Relaxed structures: Hf2Ti2VN5

One point defect at a time was put into Hf2Ti2VN5: Hf-on-Ti antisite; Hf-on-V antisite. The perfect cell has 40 atoms. Its lattice was held, and the atoms relaxed.

A neutral Hf-on-Ti antisite in Hf2Ti2VN5 (R-3m), 40-atom cell, relaxed in r2SCAN:
{"group": "R3m", "cell": {"a": 6.143, "c": 37.361}, "sites": [["Hf", "3a", 0, 0, 0.1068], ["Hf", "3a", 0, 0, 0.2973], ["Hf", "3a", 0, 0, 0.7027], ["Hf", "9b", 0.1673, 0.3346, 0.6303], ["Hf", "9b", 0.1682, 0.3365, 0.0353], ["N", "3a", 0, 0, 0.197], ["N", "3a", 0, 0, 0.4048], ["N", "3a", 0, 0, 0.5951], ["N", "3a", 0, 0, 0.8015], ["N", "3a", 0, 0, 0.9999], ["N", "9b", 0.0006, 0.5003, 0.4042], ["N", "9b", 0.007, 0.5035, 0.1984], ["N", "9b", 0.1679, 0.3359, 0.3327], ["N", "9b", 0.1681, 0.3361, 0.9282], ["N", "9b", 0.1695, 0.339, 0.1373], ["Ti", "3a", 0, 0, 0.8953], ["Ti", "9b", 0.0014, 0.5007, 0.895], ["Ti", "9b", 0.0066, 0.5033, 0.104], ["V", "3a", 0, 0, 0.4952], ["V", "9b", 0.0324, 0.5162, 0.5027]]}

A neutral Hf-on-Ti antisite in Hf2Ti2VN5 (R-3m), 40-atom cell, relaxed in PBEsol:
{"group": "R3m", "cell": {"a": 6.1, "c": 37.159}, "sites": [["Hf", "3a", 0, 0, 0.2975], ["Hf", "3a", 0, 0, 0.7029], ["Hf", "3a", 0, 0, 0.8934], ["Hf", "9b", 0.0009, 0.5005, 0.7032], ["Hf", "9b", 0.0025, 0.5012, 0.2979], ["N", "3a", 0, 0, 0.0002], ["N", "3a", 0, 0, 0.1984], ["N", "3a", 0, 0, 0.4055], ["N", "3a", 0, 0, 0.5947], ["N", "3a", 0, 0, 0.8038], ["N", "9b", 0.0015, 0.5007, 0.0006], ["N", "9b", 0.0024, 0.5012, 0.4056], ["N", "9b", 0.0067, 0.5033, 0.1956], ["N", "9b", 0.1678, 0.3357, 0.9287], ["N", "9b", 0.1688, 0.3377, 0.1352], ["Ti", "3a", 0, 0, 0.1043], ["Ti", "9b", 0.1675, 0.3349, 0.4382], ["Ti", "9b", 0.1688, 0.3376, 0.2292], ["V", "3a", 0, 0, 0.5035], ["V", "9b", 0.1815, 0.3631, 0.8312]]}

A neutral Hf-on-V antisite in Hf2Ti2VN5 (R-3m), 40-atom cell, relaxed in r2SCAN:
{"group": "R-3m", "cell": {"a": 6.143, "c": 37.361}, "sites": [["Hf", "3a", 0, 0, 0], ["Hf", "6c", 0, 0, 0.2022], ["Hf", "18h", 0.0002, 0.5001, 0.7973], ["N", "3b", 0, 0, 0.5], ["N", "6c", 0, 0, 0.0954], ["N", "6c", 0, 0, 0.3027], ["N", "9d", 0, 0.5, 0.5], ["N", "18h", 0.0013, 0.5006, 0.0956], ["N", "18h", 0.0045, 0.5023, 0.3009], ["Ti", "6c", 0, 0, 0.3941], ["Ti", "18h", 0.0112, 0.5056, 0.397], ["V", "9e", 0, 0.5, 0]]}

A neutral Hf-on-V antisite in Hf2Ti2VN5 (R-3m), 40-atom cell, relaxed in PBEsol:
{"group": "R-3m", "cell": {"a": 6.1, "c": 37.159}, "sites": [["Hf", "3b", 0, 0, 0.5], ["Hf", "6c", 0, 0, 0.2977], ["Hf", "18h", 0.0002, 0.5001, 0.2972], ["N", "3a", 0, 0, 0], ["N", "6c", 0, 0, 0.1971], ["N", "6c", 0, 0, 0.4052], ["N", "9e", 0, 0.5, 0], ["N", "18h", 0.0005, 0.5003, 0.5952], ["N", "18h", 0.0071, 0.5036, 0.8012], ["Ti", "6c", 0, 0, 0.1052], ["Ti", "18h", 0.0095, 0.5047, 0.8968], ["V", "9d", 0, 0.5, 0.5]]}
